Crystal record: CaYAgCuO5 (P4mm)

This crystal was derived from BaYAgCuO5 (P4mm) by replacing Ba by Ca.

Structure relaxed by PBE in the program VASP. Relaxed separately: the machine-learned potential SevenNet-0.

Computing times, on virtual CPUs of a shared server
Method | k-points | One run
PBE (VASP) | 8×8×4 | 3.2 min on 6 CPUs
SevenNet-0 | n/a | under 1 s on 1 CPU
One run is the wall time to compute the 9-atom cell from scratch, at fixed geometry with those k-points, plus any analysis of its bands, orbitals and charges, which differs between methods.

A machine-learned potential finds that this structure, once disturbed, distorts and gains at least 104 meV per atom. The density of states is a broadened average over interpolated bands, and can be 20% or more from the value at the Fermi level itself. PBE often misses the gap of magnetic compounds like this one. The spins were started parallel, and another order may lie lower.

Formation energy (eV/atom): PBE gives −1.644, SevenNet-0 gives −1.663
Spin moment per atom (μB): PBE gives 0.04
Volume per atom (Å³): PBE gives 13.56, SevenNet-0 gives 13.74
Density of states at E_F (states/eV per atom): PBE gives 0.44

It has no band gap in PBE, and the states at the Fermi level are mainly O p, Cu d and Ag d. With 10×10×5 k-points in place of 8×8×4, PBE gives a spin moment per atom of 0.00 μB and a density of states at E_F of 0.49 states/eV per atom. Local-orbital PBE in the program CP2K has no result, as it failed a test of convergence.

At 0 K, SevenNet-0 finds it unstable, with imaginary vibration at the zone centre (down to 153i cm⁻¹).

The crystal is tetragonal (P4mm). Its primitive cell in extended XYZ format, in Å:
9
Lattice="-3.8878 0 0 0 -3.8878 0 0 0 8.0729" pbc="T T T"
O -1.944 0 4.985
O 0 -1.944 4.985
O -1.944 0 2.145
O 0 -1.944 2.145
O 0 0 7.935
Cu 0 0 1.885
Y -1.944 -1.944 3.711
Ag 0 0 5.659
Ca -1.944 -1.944 0.358